Relaxed structures: CaMnN2

Biaxial strain was applied to CaMnN2 in the (11-20) plane. Positive strain is tensile. Indices refer to the conventional cell of the ordered crystal (P63/mmc). The atoms and the rest of the lattice relaxed, so that the only stress is the imposed one.

CaMnN2 (P63/mmc), spin-polarized, relaxed in PBE (VASP):
{"group": "P6_3/mmc", "cell": {"a": 3.082, "c": 10.623}, "sites": [["Ca", "2d", "1/3", "2/3", 0.75], ["Mn", "2a", 0, 0, 0], ["N", "4f", "1/3", "2/3", 0.0979]]}

CaMnN2 (P63/mmc), +0.5% biaxial strain in the (11-20) plane, spin-polarized, relaxed in PBE (VASP):
{"group": "Cmcm", "cell": {"a": 3.074, "b": 5.365, "c": 10.676}, "sites": [["Ca", "4c", 0, 0.3338, 0.75], ["Mn", "4a", 0, 0, 0], ["N", "8f", 0, 0.3335, 0.0978]]}

CaMnN2 (P63/mmc), +1% biaxial strain in the (11-20) plane, spin-polarized, relaxed in PBE (VASP):
{"group": "Cmcm", "cell": {"a": 3.066, "b": 5.391, "c": 10.729}, "sites": [["Ca", "4c", 0, 0.3341, 0.75], ["Mn", "4a", 0, 0, 0], ["N", "8f", 0, 0.3337, 0.0977]]}

CaMnN2 (P63/mmc), +1.5% biaxial strain in the (11-20) plane, spin-polarized, relaxed in PBE (VASP):
{"group": "Cmcm", "cell": {"a": 3.058, "b": 5.418, "c": 10.782}, "sites": [["Ca", "4c", 0, 0.3343, 0.75], ["Mn", "4a", 0, 0, 0], ["N", "8f", 0, 0.3339, 0.0976]]}

CaMnN2 (P63/mmc), +1.5% biaxial strain in the (11-20) plane, other dimensions held, spin-polarized, relaxed in PBE (VASP):
{"group": "Cmcm", "cell": {"a": 3.082, "b": 5.418, "c": 10.782}, "sites": [["Ca", "4c", 0, 0.3338, 0.75], ["Mn", "4a", 0, 0, 0], ["N", "8f", 0, 0.3338, 0.0975]]}
